Relaxed structures: YScAgIn

One point defect at a time was put into YScAgIn: Sc-on-Y antisite; Ag vacancy; In-on-Ag antisite. The perfect cell has 32 atoms. Its lattice was held, and the atoms relaxed.

A neutral Sc-on-Y antisite in YScAgIn (F-43m), 32-atom cell, relaxed in r2SCAN:
{"group": "F-43m", "cell": {"a": 14.409}, "sites": [["Ag", "16e", 0.1181, 0.1181, 0.1181], ["Ag", "16e", 0.1252, 0.1252, 0.6252], ["In", "16e", 0.1219, 0.1219, 0.8781], ["In", "16e", 0.1247, 0.1247, 0.3753], ["Sc", "4a", 0, 0, 0], ["Sc", "4c", 0.25, 0.25, 0.25], ["Sc", "4d", 0.25, 0.25, 0.75], ["Sc", "24f", 0, 0, 0.2493], ["Y", "4b", 0, 0, 0.5], ["Y", "24g", 0.0006, 0.25, 0.25]]}

A neutral Sc-on-Y antisite in YScAgIn (F-43m), 32-atom cell, relaxed in PBEsol:
{"group": "F-43m", "cell": {"a": 14.25}, "sites": [["Ag", "16e", 0.1183, 0.1183, 0.1183], ["Ag", "16e", 0.1249, 0.1249, 0.6249], ["In", "16e", 0.1219, 0.1219, 0.8781], ["In", "16e", 0.1248, 0.1248, 0.3752], ["Sc", "4a", 0, 0, 0], ["Sc", "4c", 0.25, 0.25, 0.25], ["Sc", "4d", 0.25, 0.25, 0.75], ["Sc", "24f", 0, 0, 0.2494], ["Y", "4b", 0, 0, 0.5], ["Y", "24g", 0.0004, 0.25, 0.25]]}

A neutral Sc-on-Y antisite in YScAgIn (F-43m), 32-atom cell, relaxed in r2SCAN+SOC:
{"group": "F-43m", "cell": {"a": 14.404}, "sites": [["Ag", "16e", 0.118, 0.118, 0.118], ["Ag", "16e", 0.1252, 0.1252, 0.6252], ["In", "16e", 0.1219, 0.1219, 0.8781], ["In", "16e", 0.1247, 0.1247, 0.3753], ["Sc", "4a", 0, 0, 0], ["Sc", "4c", 0.25, 0.25, 0.25], ["Sc", "4d", 0.25, 0.25, 0.75], ["Sc", "24f", 0, 0, 0.2493], ["Y", "4b", 0, 0, 0.5], ["Y", "24g", 0.0006, 0.25, 0.25]]}

A neutral Ag vacancy in YScAgIn (F-43m), 32-atom cell, relaxed in r2SCAN:
{"group": "F-43m", "cell": {"a": 14.409}, "sites": [["Ag", "4c", 0.25, 0.25, 0.25], ["Ag", "24f", 0, 0, 0.2521], ["In", "4a", 0, 0, 0], ["In", "4b", 0, 0, 0.5], ["In", "24g", 0.0009, 0.25, 0.75], ["Sc", "16e", 0.124, 0.124, 0.876], ["Sc", "16e", 0.1242, 0.1242, 0.3758], ["Y", "16e", 0.1251, 0.1251, 0.1251], ["Y", "16e", 0.1274, 0.1274, 0.6274]]}

A neutral Ag vacancy in YScAgIn (F-43m), 32-atom cell, relaxed in PBEsol:
{"group": "F-43m", "cell": {"a": 14.25}, "sites": [["Ag", "4c", 0.25, 0.25, 0.25], ["Ag", "24f", 0, 0, 0.2525], ["In", "4a", 0, 0, 0], ["In", "4b", 0, 0, 0.5], ["In", "24g", 0.0002, 0.25, 0.25], ["Sc", "16e", 0.124, 0.124, 0.376], ["Sc", "16e", 0.1245, 0.1245, 0.8755], ["Y", "16e", 0.1248, 0.1248, 0.1248], ["Y", "16e", 0.1282, 0.1282, 0.6282]]}

A neutral Ag vacancy in YScAgIn (F-43m), 32-atom cell, relaxed in r2SCAN+SOC:
{"group": "F-43m", "cell": {"a": 14.404}, "sites": [["Ag", "4c", 0.25, 0.25, 0.25], ["Ag", "24f", 0, 0, 0.2522], ["In", "4a", 0, 0, 0], ["In", "4b", 0, 0, 0.5], ["In", "24g", 0.0009, 0.25, 0.75], ["Sc", "16e", 0.124, 0.124, 0.876], ["Sc", "16e", 0.1242, 0.1242, 0.3758], ["Y", "16e", 0.1252, 0.1252, 0.1252], ["Y", "16e", 0.1275, 0.1275, 0.6275]]}

A neutral In-on-Ag antisite in YScAgIn (F-43m), 32-atom cell, relaxed in r2SCAN:
{"group": "F-43m", "cell": {"a": 14.409}, "sites": [["Ag", "4c", 0.25, 0.25, 0.25], ["Ag", "24f", 0, 0, 0.2486], ["In", "4a", 0, 0, 0], ["In", "4b", 0, 0, 0.5], ["In", "4d", 0.25, 0.25, 0.75], ["In", "24g", 0.001, 0.25, 0.25], ["Sc", "16e", 0.1235, 0.1235, 0.8765], ["Sc", "16e", 0.1253, 0.1253, 0.3747], ["Y", "16e", 0.1233, 0.1233, 0.6233], ["Y", "16e", 0.1255, 0.1255, 0.1255]]}

A neutral In-on-Ag antisite in YScAgIn (F-43m), 32-atom cell, relaxed in PBEsol:
{"group": "F-43m", "cell": {"a": 14.25}, "sites": [["Ag", "4c", 0.25, 0.25, 0.25], ["Ag", "24f", 0, 0, 0.2485], ["In", "4a", 0, 0, 0], ["In", "4b", 0, 0, 0.5], ["In", "4d", 0.25, 0.25, 0.75], ["In", "24g", 0.0004, 0.25, 0.25], ["Sc", "16e", 0.1233, 0.1233, 0.8767], ["Sc", "16e", 0.1253, 0.1253, 0.3747], ["Y", "16e", 0.1232, 0.1232, 0.6232], ["Y", "16e", 0.1256, 0.1256, 0.1256]]}

A neutral In-on-Ag antisite in YScAgIn (F-43m), 32-atom cell, relaxed in r2SCAN+SOC:
{"group": "F-43m", "cell": {"a": 14.404}, "sites": [["Ag", "4c", 0.25, 0.25, 0.25], ["Ag", "24f", 0, 0, 0.2486], ["In", "4a", 0, 0, 0], ["In", "4b", 0, 0, 0.5], ["In", "4d", 0.25, 0.25, 0.75], ["In", "24g", 0.001, 0.25, 0.25], ["Sc", "16e", 0.1235, 0.1235, 0.8765], ["Sc", "16e", 0.1254, 0.1254, 0.3746], ["Y", "16e", 0.1233, 0.1233, 0.6233], ["Y", "16e", 0.1255, 0.1255, 0.1255]]}
